Relaxed structures: CrTe

Biaxial strain was applied to CrTe in the (0001) plane. Positive strain is tensile. The atoms and the rest of the lattice relaxed, so that the only stress is the imposed one.

CrTe (P63/mmc), -1% biaxial strain in the (0001) plane, spin-polarized, not the ground state, relaxed in PBE (Quantum ESPRESSO):
{"group": "P6_3/mmc", "cell": {"a": 4.105, "c": 6.082}, "sites": [["Cr", "2a", 0, 0, 0], ["Te", "2c", "1/3", "2/3", 0.25]]}

CrTe (P63/mmc), +1% biaxial strain in the (0001) plane, spin-polarized, not the ground state, relaxed in PBE (Quantum ESPRESSO):
{"group": "P6_3/mmc", "cell": {"a": 4.188, "c": 5.926}, "sites": [["Cr", "2a", 0, 0, 0], ["Te", "2c", "1/3", "2/3", 0.25]]}

CrTe (P63/mmc), +2% biaxial strain in the (0001) plane, spin-polarized, not the ground state, relaxed in PBE (Quantum ESPRESSO):
{"group": "P6_3/mmc", "cell": {"a": 4.23, "c": 5.854}, "sites": [["Cr", "2a", 0, 0, 0], ["Te", "2c", "1/3", "2/3", 0.25]]}

CrTe (P63/mmc), +2% biaxial strain in the (0001) plane, other dimensions held, spin-polarized, not the ground state, relaxed in PBE (Quantum ESPRESSO):
{"group": "P6_3/mmc", "cell": {"a": 4.23, "c": 6.001}, "sites": [["Cr", "2a", 0, 0, 0], ["Te", "2c", "1/3", "2/3", 0.25]]}
